Relaxed structures: PtPdSi2

The Pd and Pt atoms of PtPdSi2 were arranged in different patterns on the sites that they share. All patterns used one cell of 16 atoms with 8 of these sites, and the atoms and the lattice relaxed.

PtPdSi2 (Pmn21), relaxed in LDA (VASP):
{"group": "Pmn2_1", "cell": {"a": 3.542, "b": 5.532, "c": 5.942}, "sites": [["Pd", "2a", 0, 0.7528, 0.8091], ["Pt", "2a", 0, 0.2517, 0.6913], ["Si", "2a", 0, 0.4317, 0.0821], ["Si", "2a", 0, 0.9266, 0.4189]]}

PtPdSi2 (Pmc21), relaxed in LDA (VASP):
{"group": "Pmc2_1", "cell": {"a": 3.534, "b": 5.954, "c": 5.533}, "sites": [["Pd", "2b", 0.5, 0.4445, 0.4969], ["Pt", "2a", 0, 0.0626, 0.5013], ["Si", "2a", 0, 0.331, 0.1776], ["Si", "2b", 0.5, 0.1691, 0.8207]]}

PtPdSi2 (Cc), relaxed in LDA (VASP):
{"group": "Cc", "cell": {"a": 7.053, "b": 11.079, "c": 6.914, "beta": 120.54}, "sites": [["Pd", "4a", 0.343, 0.1291, 0.6877], ["Pd", "4a", 0.407, 0.3751, 0.8116], ["Pt", "4a", 0.3481, 0.3766, 0.1933], ["Pt", "4a", 0.4028, 0.1226, 0.3059], ["Si", "4a", 0.0409, 0.2151, 0.0811], ["Si", "4a", 0.0411, 0.2866, 0.5792], ["Si", "4a", 0.2073, 0.4626, 0.4217], ["Si", "4a", 0.212, 0.0347, 0.9169]]}
